Relaxed structures: CaOBr

In CaOBr, every Ca atom was replaced by Mg, Sr or Ba. Each began in the structure of CaOBr, and the atoms and the lattice relaxed within its symmetry.

CaOBr (C2/m), relaxed in LDA (VASP):
{"group": "C2/m", "cell": {"a": 6.187, "b": 4.342, "c": 9.146, "beta": 100.7}, "sites": [["Br", "4i", 0.2414, 0.5, 0.6664], ["Ca", "4i", 0.1733, 0, 0.8454], ["O", "4g", 0, 0.3299, 0]]}

MgOBr (C2/m), unstable to distortion according to a learned potential, relaxed in HSE06+D3 (VASP):
{"group": "C2/m", "cell": {"a": 5.9, "b": 3.922, "c": 9.13, "beta": 92.32}, "sites": [["Br", "4i", 0.1894, 0, 0.3094], ["Mg", "4i", 0.1925, 0, 0.8598], ["O", "4g", 0, 0.3125, 0]]}

MgOBr (C2/m), unstable to distortion according to a learned potential, relaxed in rVV10 (our DFT code):
{"group": "C2/m", "cell": {"a": 5.978, "b": 3.979, "c": 8.987, "beta": 93.36}, "sites": [["Br", "4i", 0.1972, 0, 0.3196], ["Mg", "4i", 0.1922, 0, 0.8552], ["O", "4g", 0, 0.308, 0]]}

MgOBr (C2/m), unstable to distortion according to a learned potential, relaxed in r2SCAN+D3(BJ) (our DFT code):
{"group": "C2/m", "cell": {"a": 5.888, "b": 3.932, "c": 8.957, "beta": 92.8}, "sites": [["Br", "4i", 0.1913, 0, 0.3157], ["Mg", "4i", 0.1959, 0, 0.8571], ["O", "4g", 0, 0.3103, 0]]}

MgOBr (C2/m), unstable to distortion according to a learned potential, relaxed in LDA (VASP):
{"group": "C2/m", "cell": {"a": 5.82, "b": 3.875, "c": 8.79, "beta": 92.84}, "sites": [["Br", "4i", 0.1924, 0, 0.3201], ["Mg", "4i", 0.1949, 0, 0.8557], ["O", "4g", 0, 0.3089, 0]]}

SrOBr (C2/m), relaxed in rVV10 (our DFT code):
{"group": "C2/m", "cell": {"a": 6.68, "b": 4.839, "c": 9.206, "beta": 94.86}, "sites": [["Br", "4i", 0.2189, 0, 0.3429], ["O", "4g", 0, 0.341, 0], ["Sr", "4i", 0.1934, 0, 0.8361]]}

SrOBr (C2/m), relaxed in LDA (VASP):
{"group": "C2/m", "cell": {"a": 6.482, "b": 4.774, "c": 8.872, "beta": 92.16}, "sites": [["Br", "4i", 0.205, 0, 0.3431], ["O", "4g", 0, 0.3446, 0], ["Sr", "4i", 0.2013, 0, 0.8359]]}

BaOBr (C2/m), relaxed in rVV10 (our DFT code):
{"group": "C2/m", "cell": {"a": 6.724, "b": 5.78, "c": 8.01, "beta": 90.94}, "sites": [["Ba", "4i", 0.2096, 0, 0.8019], ["Br", "4i", 0.2489, 0, 0.3647], ["O", "4g", 0, 0.3663, 0]]}

BaOBr (C2/m), relaxed in r2SCAN+D3(BJ) (our DFT code):
{"group": "C2/m", "cell": {"a": 6.737, "b": 5.79, "c": 7.905, "beta": 91.39}, "sites": [["Ba", "4i", 0.2132, 0, 0.8016], ["Br", "4i", 0.2454, 0, 0.3612], ["O", "4g", 0, 0.3701, 0]]}

SrOBr (C2/m), held on the lattice of CaOBr, relaxed in HSE06+D3 (VASP):
{"group": "C2/m", "cell": {"a": 6.342, "b": 4.437, "c": 9.453, "beta": 96.74}, "sites": [["Br", "4i", 0.2332, 0, 0.351], ["O", "4g", 0, 0.3342, 0], ["Sr", "4i", 0.1842, 0, 0.8346]]}

SrOBr (C2/m), held on the lattice of CaOBr, relaxed in rVV10 (our DFT code):
{"group": "C2/m", "cell": {"a": 6.365, "b": 4.442, "c": 9.297, "beta": 96.85}, "sites": [["Br", "4i", 0.236, 0, 0.3584], ["O", "4g", 0, 0.3291, 0], ["Sr", "4i", 0.1835, 0, 0.8311]]}

SrOBr (C2/m), held on the lattice of CaOBr, relaxed in r2SCAN+D3(BJ) (our DFT code):
{"group": "C2/m", "cell": {"a": 6.294, "b": 4.433, "c": 9.273, "beta": 96.56}, "sites": [["Br", "4i", 0.2368, 0, 0.3554], ["O", "4g", 0, 0.3325, 0], ["Sr", "4i", 0.1848, 0, 0.8323]]}

SrOBr (C2/m), held on the lattice of CaOBr, relaxed in LDA (VASP):
{"group": "C2/m", "cell": {"a": 6.177, "b": 4.355, "c": 9.048, "beta": 96.53}, "sites": [["Br", "4i", 0.2389, 0, 0.3604], ["O", "4g", 0, 0.3314, 0], ["Sr", "4i", 0.1832, 0, 0.8304]]}
